Relaxed structures: Sn2GeSTe2

In Sn2GeSTe2, a fraction x of the Ge atoms was replaced by Pb. Every composition used one cell of 12 atoms with 2 of these sites, and the atoms and the lattice relaxed.

Sn2GeSTe2 (Cm), relaxed in PBEsol (our DFT code):
{"group": "Cm", "cell": {"a": 7.31, "b": 4.221, "c": 10.468, "beta": 90.1}, "sites": [["Ge", "2a", 0.0025, 0, 0.5144], ["S", "2a", 0.331, 0, 0.6655], ["Sn", "2a", 0.1672, 0.5, 0.7921], ["Sn", "2a", 0.3346, 0, 0.1643], ["Te", "2a", 0.1658, 0.5, 0.3693], ["Te", "2a", 0.4989, 0.5, 0.9944]]}

Sn2GeSTe2 (Cm), relaxed in SOGGA (VASP):
{"group": "Cm", "cell": {"a": 7.268, "b": 4.198, "c": 10.308, "beta": 90.06}, "sites": [["Ge", "2a", 0.0019, 0, 0.5182], ["S", "2a", 0.3314, 0, 0.6619], ["Sn", "2a", 0.1672, 0.5, 0.7926], ["Sn", "2a", 0.3345, 0, 0.167], ["Te", "2a", 0.1658, 0.5, 0.3688], ["Te", "2a", 0.4991, 0.5, 0.9914]]}

Sn2GeSTe2 (Cm), relaxed in r2SCAN (our DFT code):
{"group": "Cm", "cell": {"a": 7.36, "b": 4.25, "c": 11.069, "beta": 90.02}, "sites": [["Ge", "2a", 0.0007, 0, 0.5034], ["S", "2a", 0.3326, 0, 0.6772], ["Sn", "2a", 0.1668, 0.5, 0.789], ["Sn", "2a", 0.3337, 0, 0.1556], ["Te", "2a", 0.1665, 0.5, 0.3726], ["Te", "2a", 0.4997, 0.5, 0.0021]]}

Sn4PbGeS2Te4 (Cm), relaxed in SOGGA (VASP):
{"group": "Cm", "cell": {"a": 21.836, "b": 4.264, "c": 7.551, "beta": 110.0}, "sites": [["Ge", "2a", 0.2614, 0.5, 0.7478], ["Pb", "2a", 0.2645, 0, 0.2554], ["S", "2a", 0.3302, 0.5, 0.5495], ["S", "2a", 0.3326, 0, 0.9786], ["Sn", "2a", 0.0807, 0, 0.7348], ["Sn", "2a", 0.087, 0.5, 0.2541], ["Sn", "2a", 0.3998, 0.5, 0.2052], ["Sn", "2a", 0.404, 0, 0.7396], ["Te", "2a", 0.1722, 0.5, 0.0077], ["Te", "2a", 0.1794, 0, 0.5301], ["Te", "2a", 0.4912, 0, 0.489], ["Te", "2a", 0.4969, 0.5, 0.0083]]}

Sn4PbGeS2Te4 (Cm), relaxed in r2SCAN (our DFT code):
{"group": "Cm", "cell": {"a": 22.292, "b": 4.33, "c": 7.979, "beta": 109.37}, "sites": [["Ge", "2a", 0.2555, 0.5, 0.7277], ["Pb", "2a", 0.2608, 0, 0.2393], ["S", "2a", 0.33, 0.5, 0.5706], ["S", "2a", 0.3405, 0, 0.9965], ["Sn", "2a", 0.0791, 0, 0.7187], ["Sn", "2a", 0.0836, 0.5, 0.244], ["Sn", "2a", 0.401, 0, 0.7414], ["Sn", "2a", 0.4019, 0.5, 0.1897], ["Te", "2a", 0.1725, 0.5, 0.0248], ["Te", "2a", 0.1797, 0, 0.5288], ["Te", "2a", 0.4955, 0, 0.5037], ["Te", "2a", 0.4999, 0.5, 0.0148]]}

Sn2PbSTe2 (Cm), relaxed in PBEsol (our DFT code):
{"group": "Cm", "cell": {"a": 7.548, "b": 4.357, "c": 10.63, "beta": 90.01}, "sites": [["Pb", "2a", 0.4995, 0.5, 0.4763], ["S", "2a", 0.1672, 0.5, 0.325], ["Sn", "2a", 0.1662, 0.5, 0.8372], ["Sn", "2a", 0.3331, 0, 0.1882], ["Te", "2a", 0.0002, 0, 0.0115], ["Te", "2a", 0.3338, 0, 0.6618]]}
